Relaxed structures: MgZn3O4

A uniaxial stress strained MgZn3O4 along [100]. Positive strain is tensile. Indices refer to the conventional cell of the ordered crystal (Cmmm). On the cubic axes of the simpler crystal in which Mg and Zn aren't told apart, [100] is of the type <110>. The atoms and the rest of the lattice relaxed, so that the only stress is the imposed one.

MgZn3O4 (Cmmm), -1.2% uniaxial strain along [100], relaxed in r2SCAN (VASP):
{"group": "Cmmm", "cell": {"a": 5.948, "b": 8.567, "c": 3.018}, "sites": [["Mg", "2b", 0, 0.5, 0], ["O", "4h", 0.2458, 0.5, 0.5], ["O", "4i", 0, 0.2531, 0], ["Zn", "2a", 0, 0, 0], ["Zn", "4f", 0.25, 0.25, 0.5]]}

MgZn3O4 (Cmmm), -1.2% uniaxial strain along [100], relaxed in PBEsol (Quantum ESPRESSO):
{"group": "Cmmm", "cell": {"a": 5.938, "b": 8.554, "c": 3.017}, "sites": [["Mg", "2b", 0, 0.5, 0], ["O", "4h", 0.2466, 0.5, 0.5], ["O", "4i", 0, 0.2525, 0], ["Zn", "2a", 0, 0, 0], ["Zn", "4f", 0.25, 0.25, 0.5]]}

MgZn3O4 (Cmmm), -3.6% uniaxial strain along [100], relaxed in r2SCAN (VASP):
{"group": "Cmmm", "cell": {"a": 5.803, "b": 8.67, "c": 3.027}, "sites": [["Mg", "2b", 0, 0.5, 0], ["O", "4h", 0.2473, 0.5, 0.5], ["O", "4i", 0, 0.255, 0], ["Zn", "2a", 0, 0, 0], ["Zn", "4f", 0.25, 0.25, 0.5]]}

MgZn3O4 (Cmmm), -3.6% uniaxial strain along [100], relaxed in PBEsol (Quantum ESPRESSO):
{"group": "Cmmm", "cell": {"a": 5.794, "b": 8.659, "c": 3.027}, "sites": [["Mg", "2b", 0, 0.5, 0], ["O", "4h", 0.2482, 0.5, 0.5], ["O", "4i", 0, 0.2544, 0], ["Zn", "2a", 0, 0, 0], ["Zn", "4f", 0.25, 0.25, 0.5]]}

MgZn3O4 (Cmmm), -3.6% uniaxial strain along [100], other dimensions held, relaxed in r2SCAN (VASP):
{"group": "Cmmm", "cell": {"a": 5.803, "b": 8.512, "c": 3.016}, "sites": [["Mg", "2b", 0, 0.5, 0], ["O", "4h", 0.2462, 0.5, 0.5], ["O", "4i", 0, 0.2539, 0], ["Zn", "2a", 0, 0, 0], ["Zn", "4f", 0.25, 0.25, 0.5]]}

MgZn3O4 (Cmmm), -3.6% uniaxial strain along [100], other dimensions held, relaxed in PBEsol (Quantum ESPRESSO):
{"group": "Cmmm", "cell": {"a": 5.794, "b": 8.5, "c": 3.013}, "sites": [["Mg", "2b", 0, 0.5, 0], ["O", "4h", 0.247, 0.5, 0.5], ["O", "4i", 0, 0.2533, 0], ["Zn", "2a", 0, 0, 0], ["Zn", "4f", 0.25, 0.25, 0.5]]}
